Computed properties of BeHgZn2Te2Se2 (P1)

BeHgZn2Te2Se2 was derived from MgHgZn2Te4 (I-4; itself made from HgTe by substitution) by replacing 50% of the Te by Se in an ordered pattern, then replacing Mg by Be.

HSE06: hybrid DFT (our DFT code), gave the structure
r2SCAN: meta-GGA DFT (our DFT code), relaxed for itself
MACE-MPA-0: machine-learned potential, relaxed for itself

Computing times, on virtual CPUs of a shared Intel Xeon server
Method | k-points | One run
HSE06 (our DFT code) | 3×3×4 | 2.2 min on 2 CPUs
r2SCAN (our DFT code) | 5×5×6 | 4.2 min on 1 CPU
GLLB-SC (GPAW) | 5×5×6 | not given
DD-RSH-CAM (our DFT code) | 3×3×4 | 2 min on 2 CPUs
MACE-MPA-0 | n/a | under 1 s on 1 CPU
One run is the wall time to compute the 8-atom cell from scratch, at fixed geometry with those k-points, plus any analysis of its bands, orbitals and charges, which differs between methods. One run of DD-RSH-CAM (our DFT code) leaves out the run for its permittivity. Semilocal runs correct the energies, forces and stresses of HSE06 (our DFT code) for a coarse k-mesh, and a single run's time leaves them out.

Spin-orbit coupling is left out of the properties listed below, though the crystal holds Hg and Te.

The crystal is triclinic (P1). Its primitive cell in POSCAR format:
BeHgZn2Te2Se2
1.0
-2.9084 2.966 5.8878
2.9728 -2.934 5.9036
2.9087 2.934 -5.8713
Be Zn Se Te Hg
1 2 2 2 1
Direct
0.2214 0.7534 0.4746
0.0035 0.9763 0.9797
0.774 0.2538 0.5279
0.1153 0.6416 0.0321
0.9153 0.8848 0.5243
0.6101 0.0847 0.968
0.3559 0.3897 0.4732
0.5045 0.5157 0.0202

Be has 2 Se at 2.26 and 2 Te at 2.48 Å; Zn has 2 Se at 2.48 to 2.51 and 2 Te at 2.64 to 2.68 Å; Hg has 2 Se at 2.68 and 2 Te at 2.77 Å.

Property | HSE06 | r2SCAN | MACE-MPA-0
Band gap (eV) | 1.88 | 1.44 | n/a
Formation energy (eV/atom) | −0.590 | −0.548 | −0.462
Volume per atom (Å³) | 25.57 | 25.45 | 26.25
Bulk modulus (GPa) | n/a | n/a | 51
Harmonic-mean electron mass (m_e) | 0.128 | 0.122 | n/a
Harmonic-mean hole mass (m_e) | 0.26 | 0.27 | n/a

In HSE06 the gap is direct. Local-orbital PBEsol in the program GPAW disagrees on the band gap, giving 0.91 eV.

At 0 K, MACE-MPA-0 finds no imaginary vibration in a supercell of 64 atoms.